Relaxed structures from a DFT study of Si on O's site in GeO2 (P42/mnm)

They can include metastable forms and reference structures, such as a clean host or a free molecule. Learned potentials proposed many of the starting structures, and made any amorphous part.

A periodic cell (Ge32O63Si), relaxed in r2SCAN:
96
Lattice="0 8.8233 -5.7402 8.8233 0 -5.7402 -8.8233 0 -5.7402" pbc="T T T"
O 1.003 8.04 -15.76
O -1.295 7.435 -14.366
Ge -4.37 8.818 -14.359
O 1.346 5.762 -14.33
O 0.824 3.535 -12.918
O -0.856 5.259 -12.905
Ge -2.168 6.599 -12.916
Ge 2.217 6.624 -12.904
O -3.506 7.919 -12.913
O 0.861 7.943 -12.894
O 5.302 7.967 -12.92
O -1.344 3.022 -11.481
O 3.059 3.087 -11.481
Ge 0.025 4.403 -11.482
Ge -4.433 4.459 -11.482
O -3.053 5.742 -11.482
O 1.367 5.749 -11.482
O -1.325 7.464 -11.482
O 3.082 7.481 -11.482
O 7.42 7.468 -11.481
O -5.923 7.738 -11.481
Ge 4.416 8.816 -11.483
Ge 2.171 2.122 -10.054
O -3.6 3.578 -10.057
O 5.277 3.573 -10.053
O -5.265 5.324 -10.052
O -0.858 5.26 -10.059
Ge 2.218 6.624 -10.059
O -3.507 7.92 -10.05
O 0.861 7.942 -10.069
Ge -2.277 2.299 -9.992
O 0.824 3.54 -10.043
O 3.558 5.29 -10.048
Ge -6.621 6.606 -9.997
Ge -2.169 6.599 -10.048
Ge 6.6 6.574 -10.033
O 5.302 7.966 -10.045
O -1.066 0.883 -9.806
Ge 0.026 0.001 -8.572
O -3.125 1.431 -8.581
O 5.696 1.431 -8.643
O -5.775 3.061 -8.603
O -1.377 3.137 -8.586
O 3.048 3.06 -8.62
O 7.444 3.138 -8.636
Ge -8.814 4.415 -8.609
Ge -4.442 4.405 -8.586
Ge 0.008 4.418 -8.612
Ge 4.381 4.406 -8.636
O -3.061 5.736 -8.621
O 5.762 5.736 -8.601
O 1.348 5.763 -8.632
O -1.296 7.436 -8.599
O -5.717 7.467 -8.586
O 3.105 7.468 -8.637
Ge -4.371 8.818 -8.605
O 1.322 1.335 -8.482
O -5.115 0.842 -7.191
O -0.883 0.846 -7.157
O 3.598 0.876 -7.162
Ge -6.644 2.116 -7.168
Ge -2.187 2.233 -7.171
Ge 2.216 2.214 -7.164
Ge 6.545 2.298 -7.23
O -3.546 3.573 -7.169
O 0.876 3.588 -7.17
O 5.223 3.577 -7.166
O -5.265 5.29 -7.175
O -0.83 5.301 -7.165
O 3.557 5.325 -7.171
Ge -2.224 6.575 -7.189
Ge 2.201 6.608 -7.224
O 0.996 8.036 -7.201
Ge -4.26 0.035 -5.742
Ge 0.003 0.015 -5.741
Si -7.346 0.314 -5.738
Ge 8.129 0.318 -5.742
O 5.863 1.292 -5.742
O -3.004 1.375 -5.74
O 1.357 1.355 -5.74
O -1.326 3.092 -5.741
O 3.067 3.099 -5.741
Ge -4.444 4.383 -5.742
Ge 0.02 4.431 -5.74
O -3.076 5.742 -5.741
O 1.386 5.797 -5.739
O -5.122 0.838 -4.294
O -0.881 0.847 -4.323
O 3.6 0.875 -4.322
Ge -2.187 2.233 -4.311
Ge 2.216 2.213 -4.317
O 0.875 3.586 -4.311
O -0.83 5.3 -4.316
O 1.326 1.332 -2.998
Ge 0.027 -0.001 -2.908
O -1.065 0.884 -1.675

A periodic cell (Ge32O63Si, charge +2), relaxed in r2SCAN:
96
Lattice="0 8.8233 -5.7402 8.8233 0 -5.7402 -8.8233 0 -5.7402" pbc="T T T"
O 0.879 7.753 -15.554
O -1.381 7.542 -14.354
Ge 4.4 8.819 -14.351
O 0.825 3.552 -12.899
O -0.86 5.291 -12.913
Ge 2.236 6.632 -12.91
Ge -2.21 6.655 -12.911
O -3.585 7.965 -12.905
O 0.867 7.959 -12.902
O 5.292 7.99 -12.908
Si 0.026 1.475 -11.486
O -1.153 2.907 -11.48
O 3.087 3.101 -11.479
Ge -4.382 4.405 -11.48
Ge 0.04 4.545 -11.48
O -3.051 5.766 -11.48
O 1.392 5.776 -11.481
O -5.832 7.492 -11.481
O -1.351 7.503 -11.48
O 3.082 7.494 -11.48
O -3.52 3.574 -10.052
O 0.83 3.553 -10.062
O -5.228 5.248 -10.052
O 3.591 5.288 -10.055
Ge 2.236 6.631 -10.051
O -3.585 7.966 -10.056
O 0.866 7.957 -10.06
O 5.291 7.988 -10.052
O -0.806 1.031 -10.005
Ge -2.286 2.216 -9.976
Ge 2.256 2.275 -10.033
O 5.279 3.554 -10.049
O -0.861 5.29 -10.048
Ge -6.534 6.528 -9.991
Ge 6.599 6.614 -10.028
Ge -2.212 6.653 -10.049
O 1.436 5.656 -8.66
Ge 0.012 0.018 -8.572
O -3.082 1.338 -8.572
O 1.365 1.351 -8.62
O -5.741 3.085 -8.619
O -1.381 3.111 -8.59
O 3.087 3.085 -8.597
O 7.44 3.11 -8.63
Ge -4.387 4.42 -8.586
Ge -0.003 4.419 -8.601
Ge 4.437 4.423 -8.633
O -7.389 5.658 -8.561
O -3.055 5.767 -8.624
O 5.77 5.768 -8.597
O -5.707 7.448 -8.593
O 3.116 7.449 -8.628
O -1.383 7.541 -8.608
Ge 4.401 8.819 -8.61
O 0.875 7.747 -7.409
O -0.84 0.888 -7.166
O 3.569 0.875 -7.18
Ge -2.199 2.216 -7.158
Ge 2.214 2.214 -7.168
Ge 6.534 2.217 -7.242
Ge -6.572 2.27 -7.18
O -3.545 3.552 -7.17
O 0.866 3.559 -7.169
O 5.305 3.575 -7.168
O 3.595 5.249 -7.167
O -5.232 5.289 -7.165
O -0.837 5.301 -7.183
Ge 2.288 6.528 -7.23
Ge -2.225 6.613 -7.193
O -5.326 0.848 -7.149
Ge -4.423 0.005 -5.741
Ge 0.021 0.008 -5.74
Ge 4.417 0.008 -5.739
O -3.067 1.349 -5.74
O 1.367 1.349 -5.739
O 5.777 1.379 -5.739
O -1.35 3.085 -5.74
O 3.087 3.075 -5.739
Ge -4.375 4.44 -5.74
Ge -0.009 4.408 -5.741
O -3.046 5.76 -5.74
O 1.306 5.828 -5.739
O -1.357 7.433 -5.74
Ge 0.323 8.123 -5.742
O -5.328 0.847 -4.331
O -0.84 0.887 -4.314
O 3.569 0.875 -4.299
Ge -2.198 2.217 -4.324
Ge 2.214 2.214 -4.308
O 0.864 3.559 -4.311
O -0.837 5.301 -4.299
Ge 0.013 0.014 -2.91
O -3.083 1.341 -2.909
O 1.364 1.348 -2.859
Ge -0.004 4.419 -2.879
O -0.808 1.032 -1.478

A periodic cell (Ge32O63Si, charge +4), relaxed in r2SCAN:
96
Lattice="0 8.8233 -5.7402 8.8233 0 -5.7402 -8.8233 0 -5.7402" pbc="T T T"
O 0.909 7.947 -15.772
O -1.345 7.545 -14.405
O -0.858 5.321 -12.962
Ge 2.26 6.629 -12.93
Ge -2.211 6.679 -12.923
O 0.885 7.946 -12.917
O 5.256 7.94 -12.908
O -3.549 7.958 -12.922
O 0.723 3.424 -12.745
Si 0.162 2.17 -11.5
O -1.325 3.061 -11.482
Ge -4.409 4.437 -11.478
Ge -0.021 4.759 -11.482
O -3.021 5.758 -11.479
O 1.425 5.773 -11.48
O -5.754 7.444 -11.479
O 7.377 7.432 -11.482
O -1.308 7.472 -11.479
O 3.069 7.487 -11.48
Ge -4.383 8.778 -11.48
Ge 4.394 8.805 -11.48
O -0.628 1.012 -10.251
O 0.738 3.405 -10.23
O 3.582 5.27 -10.053
O 5.257 7.939 -10.052
Ge -2.338 2.221 -10.011
Ge 2.366 2.197 -10.012
O 5.282 3.526 -10.027
O -3.567 3.558 -10.05
O -5.252 5.254 -10.039
O -0.854 5.314 -9.998
Ge -6.578 6.546 -10.041
Ge 2.26 6.629 -10.03
Ge 6.57 6.572 -10.021
Ge -2.214 6.676 -10.036
O 0.881 7.941 -10.045
O -3.551 7.959 -10.038
Ge 0.068 0.005 -8.586
O -3.024 1.284 -8.608
O 1.382 1.358 -8.636
O -1.343 3.03 -8.646
O 7.474 3.032 -8.577
O -5.77 3.089 -8.599
O 3.062 3.101 -8.604
Ge -4.405 4.417 -8.594
Ge -0.028 4.396 -8.579
Ge 4.426 4.427 -8.622
O -7.453 5.692 -8.579
O 1.373 5.687 -8.642
O -3.053 5.752 -8.638
O 5.773 5.756 -8.583
O -5.755 7.462 -8.628
O -1.348 7.542 -8.558
O 3.066 7.463 -8.592
Ge -4.414 8.788 -8.596
Ge 4.413 8.788 -8.624
O -5.256 0.815 -7.156
O -0.817 0.865 -7.191
O 3.579 0.875 -7.184
Ge -6.477 2.168 -7.188
Ge -2.187 2.185 -7.165
Ge 2.219 2.211 -7.161
Ge 6.479 2.219 -7.212
O -3.539 3.526 -7.19
O 0.847 3.532 -7.186
O 5.258 3.562 -7.167
O -5.241 5.269 -7.165
O -0.866 5.27 -7.175
O 3.576 5.26 -7.177
Ge 2.246 6.546 -7.178
Ge -2.258 6.569 -7.2
O 0.904 7.944 -7.191
Ge 0.039 0.006 -5.741
O -3.044 1.317 -5.74
O 1.375 1.338 -5.738
O 5.793 1.319 -5.74
O -5.72 3.055 -5.738
O -1.344 3.054 -5.74
O 3.067 3.08 -5.737
Ge -4.366 4.406 -5.739
Ge -0.011 4.391 -5.74
O -3.056 5.723 -5.739
O 1.321 5.761 -5.74
Ge -0.03 8.427 -5.74
O -5.264 0.819 -4.326
O -0.82 0.863 -4.292
O 3.581 0.875 -4.295
Ge -2.188 2.185 -4.317
Ge 2.219 2.212 -4.309
O 0.846 3.533 -4.292
O -0.866 5.27 -4.305
Ge 0.063 0.001 -2.899
O -3.031 1.286 -2.875
Ge -0.029 4.397 -2.898
O 1.376 1.348 -2.85
O -0.639 1.015 -1.239

A periodic cell (Ge32O63Si, charge +1, atomic moments summing to 0.8 μB), relaxed in r2SCAN:
96
Lattice="0 8.8233 -5.7402 8.8233 0 -5.7402 -8.8233 0 -5.7402" pbc="T T T"
O 1.022 8.035 -15.758
O -1.291 7.442 -14.362
Ge -4.387 8.819 -14.359
O 1.345 5.753 -14.324
O 0.831 3.515 -12.907
O -0.854 5.253 -12.906
Ge -2.169 6.606 -12.914
Ge 2.216 6.623 -12.9
O -3.52 7.937 -12.913
O 0.871 7.96 -12.901
O 5.3 7.973 -12.922
O -1.345 3.014 -11.481
O 3.072 3.084 -11.481
Ge 0.014 4.402 -11.481
Ge 4.406 4.412 -11.482
Ge -4.428 4.45 -11.481
O -3.053 5.753 -11.481
O 1.359 5.75 -11.481
O -1.325 7.471 -11.481
O 3.081 7.479 -11.482
O 7.423 7.469 -11.481
O -5.924 7.712 -11.482
Ge 4.413 8.813 -11.482
Ge 2.217 2.177 -10.05
O 0.829 3.516 -10.055
O -3.594 3.581 -10.056
O 5.277 3.577 -10.056
O -5.256 5.316 -10.052
O -0.855 5.254 -10.056
O 3.556 5.285 -10.05
Ge 2.216 6.623 -10.062
O 0.871 7.96 -10.062
Ge -2.285 2.297 -9.988
Ge -6.612 6.574 -9.989
Ge -2.17 6.606 -10.049
Ge 6.606 6.584 -10.032
O -3.521 7.938 -10.05
O 5.3 7.972 -10.041
O -1.061 0.892 -9.807
O 5.682 1.429 -8.652
Ge 0.021 0.008 -8.572
O -3.141 1.428 -8.571
O -5.762 3.072 -8.606
O -1.382 3.135 -8.587
O 3.061 3.073 -8.616
O 7.441 3.134 -8.635
Ge -4.425 4.418 -8.586
Ge 0.004 4.409 -8.612
Ge 4.398 4.418 -8.636
O -3.058 5.748 -8.623
O 5.766 5.748 -8.6
O 1.346 5.753 -8.639
O -1.292 7.442 -8.601
O -5.716 7.455 -8.587
O 3.106 7.455 -8.635
Ge -4.388 8.819 -8.604
O 1.34 1.344 -8.545
O -5.188 0.833 -7.179
O -0.871 0.86 -7.159
O 3.586 0.874 -7.163
Ge -6.604 2.175 -7.171
Ge -2.19 2.235 -7.171
Ge 2.215 2.213 -7.169
Ge 6.538 2.296 -7.234
O -3.546 3.577 -7.167
O 0.873 3.577 -7.175
O 5.229 3.581 -7.166
O -5.268 5.285 -7.173
O -0.829 5.3 -7.167
O 3.568 5.316 -7.171
Ge -2.218 6.584 -7.19
Ge 2.211 6.574 -7.233
O 1.02 8.033 -7.205
Ge -4.271 0.037 -5.741
Ge 0.006 0.018 -5.741
Si -7.356 0.168 -5.742
Ge 8.115 0.326 -5.741
O 5.861 1.289 -5.741
O -3.023 1.38 -5.741
O 1.358 1.358 -5.741
O -1.331 3.09 -5.741
O 3.066 3.095 -5.741
Ge 0.014 4.425 -5.741
O -3.071 5.753 -5.741
O 1.384 5.789 -5.741
O -5.191 0.832 -4.304
O -0.871 0.86 -4.324
O 3.586 0.874 -4.319
Ge -2.189 2.235 -4.312
Ge 2.215 2.213 -4.312
O 0.873 3.576 -4.307
O -0.83 5.299 -4.315
Ge 0.021 0.007 -2.91
O 1.34 1.343 -2.936
Ge 0.004 4.408 -2.87
O -1.062 0.891 -1.675

A periodic cell (Ge32O63Si, charge +3, atomic moments summing to 0.8 μB), relaxed in r2SCAN:
96
Lattice="0 8.8233 -5.7402 8.8233 0 -5.7402 -8.8233 0 -5.7402" pbc="T T T"
O 0.934 7.857 -15.594
O -1.362 7.527 -14.367
Ge 4.402 8.814 -14.347
O 0.829 3.524 -12.886
O -0.859 5.28 -12.915
Ge 2.232 6.636 -12.914
Ge -2.206 6.657 -12.909
O -3.572 7.975 -12.91
O 0.871 7.972 -12.909
O 5.29 7.986 -12.908
Si 0.001 1.578 -11.482
O -1.171 2.916 -11.482
Ge -4.383 4.41 -11.481
Ge 0.048 4.562 -11.481
O -3.052 5.769 -11.481
O 1.388 5.784 -11.481
O -5.795 7.476 -11.481
O -1.338 7.494 -11.481
O 3.081 7.485 -11.481
O -0.806 1.001 -10.056
O 0.828 3.522 -10.076
O 5.268 3.549 -10.05
O -3.521 3.579 -10.051
O -5.244 5.24 -10.056
O 3.567 5.268 -10.056
Ge -2.207 6.657 -10.053
O -3.572 7.974 -10.051
O 0.871 7.971 -10.053
O 5.29 7.986 -10.054
Ge -2.311 2.211 -9.978
Ge 2.278 2.263 -10.002
O -0.859 5.28 -10.047
Ge -6.521 6.54 -9.996
Ge 2.232 6.636 -10.048
Ge 6.574 6.599 -10.021
Ge 0.008 0.03 -8.569
O -3.086 1.336 -8.574
O 1.353 1.371 -8.614
O -5.737 3.085 -8.633
O -1.372 3.084 -8.6
O 3.087 3.086 -8.588
O 7.452 3.084 -8.622
Ge -4.39 4.424 -8.59
Ge -0.007 4.414 -8.601
Ge 4.434 4.425 -8.631
O -7.424 5.698 -8.576
O 1.402 5.696 -8.646
O -3.065 5.769 -8.634
O 5.758 5.77 -8.587
O -5.703 7.442 -8.593
O 3.12 7.443 -8.629
O -1.362 7.527 -8.595
Ge 4.402 8.814 -8.614
O 0.931 7.854 -7.37
O -5.332 0.842 -7.156
O -0.85 0.88 -7.168
O 3.56 0.868 -7.182
Ge -2.204 2.214 -7.157
Ge 2.211 2.216 -7.158
Ge 6.512 2.211 -7.244
Ge -6.547 2.264 -7.219
O -3.555 3.549 -7.171
O 0.87 3.579 -7.164
O 5.302 3.579 -7.17
O 3.58 5.24 -7.166
O -5.257 5.268 -7.166
O -0.858 5.294 -7.184
Ge 2.302 6.539 -7.226
Ge -2.25 6.599 -7.201
Ge -4.415 0.003 -5.74
Ge 0.019 0.009 -5.741
Ge 4.407 0.004 -5.741
O -3.076 1.353 -5.74
O 1.355 1.357 -5.741
O 5.766 1.378 -5.74
O -5.766 3.054 -5.74
O -1.354 3.079 -5.741
O 3.09 3.07 -5.741
Ge -4.388 4.431 -5.741
Ge -0.028 4.408 -5.741
O -3.065 5.759 -5.741
O 1.257 5.898 -5.74
O -1.377 7.428 -5.741
Ge 0.272 8.059 -5.741
O -5.332 0.841 -4.325
O -0.85 0.881 -4.314
O 3.56 0.868 -4.3
Ge -2.204 2.214 -4.324
Ge 2.211 2.215 -4.323
O 0.87 3.579 -4.316
O -0.859 5.294 -4.298
Ge 0.007 0.029 -2.913
O -3.086 1.335 -2.907
O 1.353 1.371 -2.867
Ge -0.008 4.414 -2.881
O -0.806 1.001 -1.426

A periodic cell (Ge32O63Si, charge +3, atomic moments summing to 0.8 μB), relaxed in r2SCAN:
96
Lattice="0 8.8233 -5.7402 8.8233 0 -5.7402 -8.8233 0 -5.7402" pbc="T T T"
O 1.058 8.06 -15.836
O -1.26 7.449 -14.361
O 1.31 5.755 -14.307
Ge 4.39 8.797 -14.325
O 0.832 3.53 -12.884
O -0.873 5.242 -12.902
Ge -2.155 6.61 -12.909
Ge 2.206 6.62 -12.887
O -3.507 7.975 -12.932
O 0.892 7.997 -12.905
O 5.296 7.985 -12.912
O -1.344 3.007 -11.471
O 3.09 3.09 -11.468
Ge -4.406 4.427 -11.468
Ge -0.026 4.413 -11.472
Ge 4.447 4.462 -11.471
O -3.073 5.8 -11.47
O 1.33 5.762 -11.471
O 5.758 5.795 -11.47
O -5.807 7.543 -11.473
O -1.329 7.484 -11.471
O 3.084 7.463 -11.472
Ge 4.403 8.812 -11.472
O 0.833 3.527 -10.059
Ge 2.207 6.62 -10.056
Ge -2.295 2.259 -10.009
Ge 2.244 2.343 -10.001
O -3.559 3.595 -10.036
O 5.292 3.592 -10.046
O -0.872 5.242 -10.041
O -5.263 5.271 -10.037
O 3.543 5.268 -10.035
Ge -6.621 6.495 -9.979
Ge -2.16 6.609 -10.034
Ge 6.617 6.608 -10.021
O -3.519 7.981 -10.015
O 0.889 7.991 -10.037
O 5.299 7.985 -10.032
O -0.997 0.871 -9.893
O 5.646 1.406 -8.651
Ge 0.028 0.026 -8.57
O -3.169 1.406 -8.553
O 1.351 1.382 -8.627
O -5.722 3.061 -8.602
O -1.37 3.081 -8.602
O 3.111 3.07 -8.583
O 7.452 3.08 -8.6
Ge -4.393 4.434 -8.581
Ge -0.028 4.402 -8.594
Ge 4.442 4.443 -8.619
Ge 8.796 4.4 -8.608
O -3.061 5.784 -8.613
O 1.313 5.751 -8.635
O 5.767 5.786 -8.59
O -5.737 7.433 -8.6
O -1.267 7.449 -8.583
O 3.088 7.431 -8.605
Ge 4.395 8.799 -8.618
O 3.529 0.843 -7.173
O -0.87 0.864 -7.163
Ge -2.191 2.239 -7.17
Ge 2.209 2.212 -7.152
Ge -6.599 2.314 -7.182
Ge 6.528 2.257 -7.194
O -3.532 3.592 -7.155
O 0.874 3.568 -7.177
O 5.268 3.599 -7.162
O -5.28 5.269 -7.166
O -0.858 5.271 -7.157
O 3.567 5.273 -7.163
Ge 2.206 6.495 -7.225
Ge -2.211 6.606 -7.182
O -5.392 0.74 -7.057
O 1.056 8.059 -7.11
Ge -4.178 0.003 -5.738
Ge 0.007 0.025 -5.73
Si -6.928 0.073 -5.733
Ge 8.337 0.199 -5.732
O 5.759 1.338 -5.731
O -3.064 1.41 -5.73
O 1.338 1.372 -5.728
O -1.328 3.063 -5.731
O 3.082 3.068 -5.73
Ge -0.004 4.4 -5.73
O 1.356 5.759 -5.733
O -1.351 7.456 -5.733
O -5.427 0.746 -4.428
O 3.532 0.842 -4.291
O -0.874 0.861 -4.299
Ge -2.19 2.236 -4.291
Ge 2.212 2.213 -4.3
O 0.874 3.569 -4.284
O -0.857 5.271 -4.305
Ge 0.028 0.023 -2.892
O 1.346 1.374 -2.843
O -0.999 0.871 -1.57

A periodic cell (Ge32O63Si), relaxed in r2SCAN:
96
Lattice="0 8.8233 -5.7402 8.8233 0 -5.7402 -8.8233 0 -5.7402" pbc="T T T"
O 0.887 7.862 -15.647
Ge -0.032 4.42 -14.33
O -1.333 7.417 -14.315
O -0.918 5.273 -12.875
Ge -2.231 6.615 -12.899
Ge 2.246 6.626 -12.913
O -3.519 7.947 -12.906
O 0.868 7.947 -12.888
O 5.285 7.989 -12.93
O 0.702 3.55 -12.796
Si 0.458 1.872 -11.955
Ge -4.403 4.41 -11.475
O -3.095 5.777 -11.459
O 1.38 5.808 -11.487
O 5.758 5.774 -11.474
O -5.752 7.446 -11.466
O -1.345 7.468 -11.465
O 3.1 7.48 -11.479
Ge -4.385 8.798 -11.464
O -1.101 2.861 -11.44
Ge -0.002 4.622 -11.409
Ge -8.745 8.584 -11.356
Ge 2.083 2.231 -10.119
O -3.475 3.553 -10.073
O 3.556 5.278 -10.054
O 0.851 7.912 -10.076
O 5.322 7.969 -10.063
Ge -2.19 2.134 -9.995
O 5.303 3.581 -10.043
O 0.862 3.783 -9.995
O -5.259 5.229 -10.033
O -0.938 5.318 -10.003
Ge -6.589 6.555 -10.017
Ge 2.241 6.625 -10.034
Ge 6.614 6.592 -10.016
Ge -2.224 6.669 -10.027
O -3.546 7.977 -10.031
O -1.002 0.732 -9.874
Ge 0.062 8.82 -8.655
Ge 4.375 0.017 -8.626
O 1.292 1.35 -8.552
O -3.117 1.382 -8.572
O -5.71 3.046 -8.64
O 3.055 3.043 -8.646
O -1.319 3.053 -8.596
O 7.406 3.154 -8.637
Ge -4.365 4.398 -8.608
Ge 4.385 4.393 -8.633
Ge -0.017 4.456 -8.565
O -7.451 5.69 -8.555
O -3.072 5.786 -8.605
O 1.363 5.782 -8.6
O 5.73 5.751 -8.601
O -5.729 7.442 -8.606
O -1.353 7.531 -8.579
O 3.115 7.462 -8.618
Ge 4.466 8.779 -8.637
Ge -0.014 -0.001 -8.535
O -5.188 0.749 -7.192
O 3.56 0.866 -7.184
Ge -6.392 2.083 -7.225
Ge -2.194 2.209 -7.163
Ge 2.195 2.211 -7.209
Ge 6.542 2.219 -7.238
O -3.484 3.59 -7.186
O 0.87 3.587 -7.155
O 5.29 3.569 -7.16
O 3.55 5.243 -7.175
O -5.239 5.276 -7.186
Ge -2.217 6.624 -7.174
Ge 2.231 6.604 -7.179
O 0.868 7.898 -7.235
O -0.898 0.834 -7.125
O -0.867 5.286 -7.146
Ge 4.432 0.002 -5.76
O 1.353 1.348 -5.773
O 5.81 1.349 -5.768
O -5.628 3.07 -5.777
O 3.083 3.061 -5.761
Ge 0.008 0 -5.73
O -3.076 1.363 -5.735
O -1.329 3.069 -5.737
Ge -4.391 4.413 -5.745
Ge 0.014 4.406 -5.714
O 1.349 5.76 -5.722
O -1.351 7.453 -5.734
Ge 2.225 2.192 -4.356
O -5.316 0.812 -4.338
O -0.864 0.856 -4.319
O 3.623 0.859 -4.334
Ge -2.201 2.215 -4.322
O 0.863 3.552 -4.273
O -0.844 5.288 -4.296
O 1.434 1.248 -3.052
O -3.096 1.359 -2.905
O -0.75 1.141 -1.639

A periodic cell (Ge78O155Si), relaxed in r2SCAN:
234
Lattice="0 13.235 2.8701 -13.235 0 2.8701 8.8233 4.4117 11.4803" pbc="T T T"
O -5.256 0.848 1.43
Ge -2.21 2.132 1.489
O -0.965 5.326 1.46
O -1 0.745 1.604
O -7.457 1.337 2.865
O 1.284 1.344 2.943
O -3.137 1.38 2.917
O -5.733 3.051 2.861
O -1.352 3.064 2.887
Ge -4.395 4.401 2.867
Ge -0.038 4.465 2.905
O -3.095 5.787 2.874
O 1.321 5.83 2.887
O -5.755 7.475 2.869
O -1.371 7.507 2.876
Ge -4.421 8.829 2.878
Ge -0.003 8.83 2.875
O -3.074 10.173 2.875
O -1.371 11.863 2.873
Ge 0.066 12.987 2.981
Ge -11.167 2.232 4.239
O -9.703 0.815 4.267
Ge -6.617 2.208 4.302
Ge -2.213 2.209 4.327
Ge 2.183 2.211 4.287
O -7.931 3.575 4.308
O -3.544 3.567 4.309
O 0.848 3.587 4.312
O -12.386 3.803 4.348
O -9.685 5.288 4.3
O -5.278 5.259 4.295
O -0.884 5.295 4.323
Ge -11.006 6.649 4.325
Ge -6.619 6.603 4.304
Ge -2.226 6.637 4.306
Ge 2.203 6.631 4.311
O -7.953 7.961 4.301
O -3.563 7.974 4.31
O 0.854 7.981 4.314
O -9.66 9.682 4.307
O -5.27 9.676 4.312
O -0.86 9.692 4.312
Ge -6.598 11.01 4.307
Ge -2.228 11.011 4.337
O -3.543 12.381 4.315
O 0.877 12.288 4.437
O -10.212 3.047 5.696
O -5.755 3.054 5.738
O -1.348 3.071 5.75
O 3.052 3.064 5.726
Ge -8.856 4.389 5.721
Ge -4.42 4.412 5.729
Ge 0.001 4.421 5.746
O -7.49 5.757 5.734
O -3.077 5.768 5.731
O 1.343 5.772 5.742
O -5.761 7.469 5.736
O -1.356 7.489 5.737
O 3.066 7.479 5.739
Ge -8.797 8.817 5.738
O -11.889 10.177 5.744
O -7.459 10.155 5.746
O -10.184 11.882 5.735
O -5.745 11.871 5.746
O -10.158 7.5 5.751
Ge -4.42 8.811 5.755
Ge 0 8.826 5.751
O 1.373 10.132 5.762
O -3.084 10.155 5.76
O -1.349 11.839 5.778
Ge -8.774 13.189 5.76
Ge -4.421 13.225 5.757
Ge -0.027 13.24 5.821
Ge -6.633 2.202 7.165
Ge -2.208 2.206 7.176
O -7.988 3.545 7.158
O -3.558 3.551 7.159
O 0.864 3.558 7.172
O 5.262 3.553 7.159
O -9.7 5.266 7.16
O -5.281 5.266 7.156
O -0.852 5.279 7.169
O 3.545 5.263 7.162
Ge -6.629 6.607 7.161
Ge -2.21 6.618 7.156
Ge 2.212 6.619 7.174
O -7.959 7.962 7.178
O -3.558 7.96 7.185
O 0.858 7.953 7.184
O -9.66 9.674 7.173
O -5.271 9.671 7.189
O -0.86 9.67 7.191
O 3.552 9.68 7.177
Ge -10.995 10.987 7.195
Ge -6.604 11.014 7.185
Ge -2.211 11.015 7.197
Ge 2.202 11.023 7.185
O -7.947 12.349 7.188
O -3.555 12.369 7.19
O 0.843 12.354 7.217
O -5.289 14.076 7.187
O -0.906 14.072 7.24
O -5.777 3.07 8.588
O -1.341 3.063 8.603
O 3.073 3.052 8.6
Ge -8.838 4.409 8.592
Ge -4.417 4.407 8.581
Ge 0.009 4.414 8.597
Ge 4.399 4.396 8.594
O -3.061 5.747 8.566
O -7.49 5.756 8.594
O 1.37 5.754 8.605
O 5.737 5.754 8.575
O -5.765 7.475 8.596
O -1.352 7.475 8.599
O 3.085 7.472 8.614
Ge -8.817 8.82 8.614
Ge -4.416 8.812 8.627
Ge 0.005 8.817 8.615
Ge 4.411 8.837 8.6
O -7.475 10.164 8.617
O -3.068 10.151 8.624
O 1.353 10.161 8.622
O -10.156 11.865 8.625
O -5.758 11.883 8.615
O -1.355 11.869 8.637
O 3.066 11.887 8.612
Ge -8.849 13.247 8.593
Ge -4.416 13.232 8.617
Ge -0.008 13.228 8.641
Ge 4.399 13.251 8.591
O -7.492 14.586 8.599
O -3.08 14.588 8.624
O 1.334 14.586 8.617
O -3.586 3.481 9.987
O 0.893 3.527 10.014
O -5.278 5.264 10.005
O -0.796 5.267 10.027
O 3.571 5.266 10.039
Ge -6.617 6.615 10.015
Ge -2.202 6.602 10.001
Ge 2.218 6.614 10.042
Ge 6.534 6.629 9.986
O -7.978 7.957 10.039
O 0.87 7.96 10.045
O -5.272 9.711 10.046
O 3.553 9.674 10.044
Ge -6.632 11.047 10.045
Ge 2.212 11.03 10.045
O -7.973 12.392 10.034
O 5.251 12.402 10.038
O -9.697 14.099 10.035
O -5.279 14.091 10.045
O 3.543 14.1 10.034
Ge 2.198 15.441 10.033
O -3.576 7.957 10.074
O 5.295 7.995 10.065
O -0.86 9.669 10.053
Ge -2.22 11.011 10.057
O -3.566 12.36 10.054
O 0.862 12.37 10.058
O -0.858 14.093 10.061
O -2.984 5.633 11.293
Ge -4.362 4.397 11.412
Ge 0.065 4.351 11.443
O -5.855 7.574 11.443
Ge 4.415 4.398 11.478
O 1.382 5.737 11.47
O 5.791 5.751 11.459
O 7.696 7.275 11.517
O -1.333 7.466 11.454
O 3.094 7.462 11.474
Ge -4.468 8.845 11.49
Ge 0.015 8.828 11.481
Ge 4.406 8.835 11.489
O -3.072 10.145 11.514
O -7.494 10.188 11.477
O 1.362 10.172 11.477
O 5.716 10.213 11.481
O -5.779 11.907 11.481
O -1.351 11.89 11.472
O 3.074 11.886 11.48
O 7.453 11.919 11.482
Ge -4.42 13.24 11.479
Ge 0.009 13.237 11.484
Ge 4.394 13.254 11.469
O -7.484 14.587 11.477
O -3.052 14.563 11.468
O 1.358 14.574 11.474
O 5.754 14.589 11.467
O -5.163 5.554 12.695
O -0.73 5.179 12.89
Ge -1.966 6.486 12.868
Ge 2.222 6.611 12.909
O 0.901 7.975 12.891
O 5.329 7.972 12.89
O -5.34 9.728 12.938
O -0.842 9.703 12.905
O 3.554 9.669 12.921
Ge 2.211 11.03 12.915
Ge -6.66 11.075 12.914
Ge -2.18 11.057 12.909
Ge 6.564 11.084 12.92
O -3.564 12.375 12.906
O 0.865 12.37 12.911
O 5.253 12.409 12.912
O -5.268 14.114 12.915
O -0.843 14.088 12.909
O 3.554 14.096 12.913
O 7.968 14.11 12.911
Ge -2.197 15.425 12.9
Ge 2.221 15.425 12.906
Ge 6.605 15.428 12.902
Ge -6.615 15.46 12.905
O 5.279 16.79 12.908
O -3.728 7.98 13.031
Si -3.967 6.294 13.871
O -1.232 7.492 14.317
Ge 0.019 8.825 14.343
O 1.352 10.175 14.342
O -3.056 10.255 14.346
Ge -4.41 13.242 14.345
Ge 0.018 13.236 14.348
O -3.031 14.541 14.33
O 1.365 14.57 14.344
O -1.321 16.279 14.325
O 3.083 16.284 14.345
Ge -4.431 9.051 14.407
O -1.334 11.908 14.353
O -5.781 16.343 14.355
O -3.568 16.698 15.705
O -3.556 12.39 15.788
Ge -2.188 15.418 15.764
O 0.898 16.741 15.783
